Crystal record: Pb2CdSeTe2 (P3m1)

This crystal was modelled from Pb2ZnSeTe2 (P3m1; itself made from PbTe by substitution) by replacing Zn by Cd.

Method
VASP relaxed the cell in PBEsol, with PBE PAW potentials (Se, Cd, Te, Pb_d), a 450 eV cutoff, Gaussian smearing of 0.1 eV. A copy was also relaxed with the machine-learned potential PET-MAD-S 1.6.

Computing times, on virtual CPUs of a shared server
Method | k-points | One run
PBEsol (VASP) | 10×10×4 | 2.6 min on 1 CPU
PET-MAD-S 1.6 | n/a | under 1 s on 1 CPU
One run is the wall time to compute the 6-atom cell from scratch, at fixed geometry with those k-points, plus any analysis of its bands, orbitals and charges, which differs between methods.

Spin-orbit coupling is left out of the properties listed below, though the crystal holds Pb and Te.

Properties
Band gap (eV): PBEsol gives 0.18
Formation energy (eV/atom): PBEsol gives −0.377, PET-MAD-S 1.6 gives −0.537
Volume per atom (Å³): PBEsol gives 29.48, PET-MAD-S 1.6 gives 30.79
Bulk modulus (GPa): PET-MAD-S 1.6 gives 40

Stability
At 0 K, PET-MAD-S 1.6 finds no imaginary vibration in a supercell of 24 atoms.

Structure
data_Pb2CdSeTe2
_symmetry_space_group_name_H-M 'P3m1'
_symmetry_Int_Tables_number 156
_cell_length_a 4.374
_cell_length_b 4.374
_cell_length_c 10.676
_cell_angle_alpha 90
_cell_angle_beta 90
_cell_angle_gamma 120
loop_
_atom_site_label
_atom_site_fract_x
_atom_site_fract_y
_atom_site_fract_z
Cd1 0 0 0.5129
Se1 0.6667 0.3333 0.6482
Te1 0 0 0.9933
Te2 0.3333 0.6667 0.36
Pb1 0.3333 0.6667 0.8108
Pb2 0.6667 0.3333 0.1748

Cd has 3 Se at 2.91 and 3 Te at 3.01 Å.